Relaxed structures: Hf4Ti2C3N3

Shear strain was applied to Hf4Ti2C3N3 between [001] and [010]. The strain is the decrease of the right angle between them, in hundredths of a radian. Indices refer to the conventional cell of the ordered crystal (Pm). Only the atoms relaxed in the strained cells.

Hf4Ti2C3N3 (Pm), relaxed in PBEsol (SIESTA):
{"group": "Pm", "cell": {"a": 5.475, "b": 3.168, "c": 7.73, "beta": 90.0}, "sites": [["C", "1a", 0.6718, 0, 0.1714], ["C", "1b", 0.1606, 0.5, 0.1679], ["C", "1b", 0.5121, 0.5, 0.5066], ["Hf", "1a", 0.3343, 0, 0.3366], ["Hf", "1a", 0.9971, 0, 0.0041], ["Hf", "1b", 0.1658, 0.5, 0.6633], ["Hf", "1b", 0.5027, 0.5, 0.0026], ["N", "1a", 0.3354, 0, 0.8275], ["N", "1a", 0.9911, 0, 0.5041], ["N", "1b", 0.8306, 0.5, 0.8269], ["Ti", "1a", 0.6683, 0, 0.6554], ["Ti", "1b", 0.83, 0.5, 0.3336]]}

Hf4Ti2C3N3 (Pm), +2.25% shear strain between [001] and [010], relaxed in PBE (Quantum ESPRESSO):
12
Lattice="-0.0038 -0.0001 -5.5247 0.036 3.1977 0 7.8021 0.0878 -0.0037" pbc="T T T"
Hf 0.038 0.015 -5.508
N 3.936 0.052 -5.482
Ti 2.613 1.614 -4.581
N 6.471 1.686 -4.597
C 1.367 3.209 -3.71
Ti 5.13 3.235 -3.696
Hf 0.04 1.613 -2.779
C 3.969 1.634 -2.83
N 6.492 3.27 -1.85
Hf 2.66 3.225 -1.85
C 1.325 1.615 -0.889
Hf 5.194 1.656 -0.919

Hf4Ti2C3N3 (Pm), +2.25% shear strain between [001] and [010], relaxed in PBEsol (SIESTA):
12
Lattice="-0.0036 -0.0001 -5.4753 0.0356 3.1682 0 7.7298 0.087 -0.0039" pbc="T T T"
Hf 0.029 0.014 -5.46
N 3.894 0.05 -5.429
N 6.407 1.668 -4.552
Ti 2.592 1.6 -4.546
C 1.358 3.179 -3.679
Ti 5.099 3.207 -3.661
Hf 0.037 1.597 -2.753
C 3.932 1.619 -2.806
N 6.394 0.072 -1.839
Hf 2.636 3.196 -1.832
C 1.315 1.6 -0.88
Hf 5.144 1.641 -0.91

Hf4Ti2C3N3 (Pm), +4.5% shear strain between [001] and [010], relaxed in PBE (Quantum ESPRESSO):
12
Lattice="-0.0038 -0.0001 -5.5247 0.0719 3.1977 0 7.8021 0.1756 -0.0037" pbc="T T T"
Hf 0.04 0.03 -5.508
N 3.937 0.103 -5.482
Ti 2.629 1.629 -4.58
N 6.491 1.773 -4.598
C 1.403 3.22 -3.71
Ti 5.162 3.272 -3.695
Hf 0.059 1.628 -2.781
C 3.987 1.668 -2.83
Hf 2.696 3.253 -1.85
N 6.527 3.341 -1.849
C 1.344 1.631 -0.889
Hf 5.211 1.713 -0.919

Hf4Ti2C3N3 (Pm), +4.5% shear strain between [001] and [010], relaxed in PBEsol (SIESTA):
12
Lattice="-0.0036 -0.0001 -5.4753 0.0713 3.1682 0 7.7298 0.174 -0.0039" pbc="T T T"
Hf 0.031 0.028 -5.46
N 3.894 0.101 -5.429
N 6.427 1.752 -4.552
Ti 2.608 1.616 -4.545
C 1.394 3.19 -3.679
Ti 5.131 3.247 -3.66
Hf 0.056 1.609 -2.754
C 3.949 1.655 -2.806
Hf 2.672 3.223 -1.832
N 6.465 3.311 -1.839
C 1.333 1.616 -0.88
Hf 5.162 1.698 -0.91

Hf4Ti2C3N3 (Pm), +6.75% shear strain between [001] and [010], relaxed in PBE (Quantum ESPRESSO):
12
Lattice="-0.0038 -0.0002 -5.5247 0.1079 3.1977 -0.0001 7.8021 0.2634 -0.0037" pbc="T T T"
Hf 0.043 0.044 -5.509
N 3.939 0.154 -5.482
Ti 2.644 1.644 -4.579
N 6.514 1.862 -4.6
C 1.439 3.232 -3.71
Ti 5.191 3.307 -3.693
Hf 0.081 1.643 -2.782
C 4.005 1.703 -2.83
Hf 2.731 3.28 -1.85
N 6.562 3.412 -1.848
C 1.363 1.647 -0.89
Hf 5.229 1.77 -0.918

Hf4Ti2C3N3 (Pm), +6.75% shear strain between [001] and [010], relaxed in PBEsol (SIESTA):
12
Lattice="-0.0036 -0.0002 -5.4753 0.1069 3.1682 -0.0001 7.7298 0.261 -0.0039" pbc="T T T"
Hf 0.034 0.042 -5.461
N 3.896 0.151 -5.429
N 6.448 1.837 -4.554
Ti 2.623 1.633 -4.543
C 1.43 3.202 -3.679
Ti 5.16 3.286 -3.659
Hf 0.077 1.623 -2.756
C 3.966 1.69 -2.807
Hf 2.707 3.25 -1.832
N 6.5 3.381 -1.837
C 1.352 1.632 -0.88
Hf 5.18 1.754 -0.909
